Relaxed structures: Mg2In3MnS8

In Mg2In3MnS8, every Mg atom was replaced by Ca, Co, Zn or Cd. Each began in the structure of Mg2In3MnS8, and the atoms and the lattice relaxed within its symmetry.

Mg2In3MnS8 (R-3m), spin-polarized, relaxed in LDA (VASP) (doubtful):
{"group": "R-3m", "cell": {"a": 7.413, "c": 18.053}, "sites": [["In", "9d", 0, 0.5, 0.5], ["Mg", "6c", 0, 0, 0.3756], ["Mn", "3a", 0, 0, 0], ["S", "6c", 0, 0, 0.2435], ["S", "18h", 0.0372, 0.5186, 0.7433]]}

Mg2In3MnS8 (R-3m), spin-polarized, relaxed in MS2 (GPAW):
{"group": "R-3m", "cell": {"a": 7.561, "c": 18.312}, "sites": [["In", "9d", 0, 0.5, 0.5], ["Mg", "6c", 0, 0, 0.376], ["Mn", "3a", 0, 0, 0], ["S", "6c", 0, 0, 0.2429], ["S", "18h", 0.0275, 0.5137, 0.7479]]}

Ca2In3MnS8 (R-3m), spin-polarized, unstable to distortion according to a learned potential, relaxed in PBEsol (GPAW):
{"group": "R-3m", "cell": {"a": 7.805, "c": 18.603}, "sites": [["Ca", "6c", 0, 0, 0.3793], ["In", "9d", 0, 0.5, 0.5], ["Mn", "3a", 0, 0, 0], ["S", "6c", 0, 0, 0.2379], ["S", "18h", 0.0472, 0.5236, 0.7486]]}

Ca2In3MnS8 (R-3m), spin-polarized, unstable to distortion according to a learned potential, relaxed in LDA (VASP) (doubtful):
{"group": "R-3m", "cell": {"a": 7.693, "c": 18.25}, "sites": [["Ca", "6c", 0, 0, 0.3801], ["In", "9d", 0, 0.5, 0.5], ["Mn", "3a", 0, 0, 0], ["S", "6c", 0, 0, 0.2397], ["S", "18h", 0.0544, 0.5272, 0.7439]]}

Co2In3MnS8 (R-3m), spin-polarized, relaxed in PBEsol (GPAW):
{"group": "R-3m", "cell": {"a": 7.198, "c": 17.682}, "sites": [["Co", "6c", 0, 0, 0.3756], ["In", "9d", 0, 0.5, 0.5], ["Mn", "3a", 0, 0, 0], ["S", "6c", 0, 0, 0.2512], ["S", "18h", 0.0139, 0.5069, 0.7406]]}

Zn2In3MnS8 (R-3m), spin-polarized, relaxed in PBEsol (GPAW):
{"group": "R-3m", "cell": {"a": 7.398, "c": 17.955}, "sites": [["In", "9d", 0, 0.5, 0.5], ["Mn", "3a", 0, 0, 0], ["S", "6c", 0, 0, 0.2461], ["S", "18h", 0.0206, 0.5103, 0.7456], ["Zn", "6c", 0, 0, 0.3763]]}

Zn2In3MnS8 (R-3m), spin-polarized, relaxed in LDA (VASP) (doubtful):
{"group": "R-3m", "cell": {"a": 7.255, "c": 17.884}, "sites": [["In", "9d", 0, 0.5, 0.5], ["Mn", "3a", 0, 0, 0], ["S", "6c", 0, 0, 0.2465], ["S", "18h", 0.0275, 0.5138, 0.7425], ["Zn", "6c", 0, 0, 0.3744]]}

Cd2In3MnS8 (R-3m), spin-polarized, relaxed in PBEsol (GPAW):
{"group": "R-3m", "cell": {"a": 7.593, "c": 18.354}, "sites": [["Cd", "6c", 0, 0, 0.3777], ["In", "9d", 0, 0.5, 0.5], ["Mn", "3a", 0, 0, 0], ["S", "6c", 0, 0, 0.241], ["S", "18h", 0.0357, 0.5178, 0.7472]]}

Cd2In3MnS8 (R-3m), spin-polarized, relaxed in LDA (VASP) (doubtful):
{"group": "R-3m", "cell": {"a": 7.468, "c": 18.221}, "sites": [["Cd", "6c", 0, 0, 0.3764], ["In", "9d", 0, 0.5, 0.5], ["Mn", "3a", 0, 0, 0], ["S", "6c", 0, 0, 0.241], ["S", "18h", 0.043, 0.5215, 0.7438]]}

Cd2In3MnS8 (R-3m), spin-polarized, relaxed in MS2 (GPAW):
{"group": "R-3m", "cell": {"a": 7.642, "c": 18.504}, "sites": [["Cd", "6c", 0, 0, 0.3771], ["In", "9d", 0, 0.5, 0.5], ["Mn", "3a", 0, 0, 0], ["S", "6c", 0, 0, 0.2405], ["S", "18h", 0.0345, 0.5173, 0.7485]]}

Cd2In3MnS8 (R-3m), held on the lattice of Mg2In3MnS8, spin-polarized, relaxed in r2SCAN (VASP):
{"group": "R-3m", "cell": {"a": 7.582, "c": 18.326}, "sites": [["Cd", "6c", 0, 0, 0.3776], ["In", "9d", 0, 0.5, 0.5], ["Mn", "3a", 0, 0, 0], ["S", "6c", 0, 0, 0.2411], ["S", "18h", 0.0333, 0.5166, 0.7484]]}

Cd2In3MnS8 (R-3m), held on the lattice of Mg2In3MnS8, spin-polarized, relaxed in PBEsol (GPAW):
{"group": "R-3m", "cell": {"a": 7.538, "c": 18.185}, "sites": [["Cd", "6c", 0, 0, 0.3785], ["In", "9d", 0, 0.5, 0.5], ["Mn", "3a", 0, 0, 0], ["S", "6c", 0, 0, 0.2415], ["S", "18h", 0.0352, 0.5176, 0.747]]}

Cd2In3MnS8 (R-3m), held on the lattice of Mg2In3MnS8, spin-polarized, relaxed in LDA (VASP) (doubtful):
{"group": "R-3m", "cell": {"a": 7.413, "c": 18.055}, "sites": [["Cd", "6c", 0, 0, 0.3772], ["In", "9d", 0, 0.5, 0.5], ["Mn", "3a", 0, 0, 0], ["S", "6c", 0, 0, 0.2416], ["S", "18h", 0.0426, 0.5213, 0.7437]]}
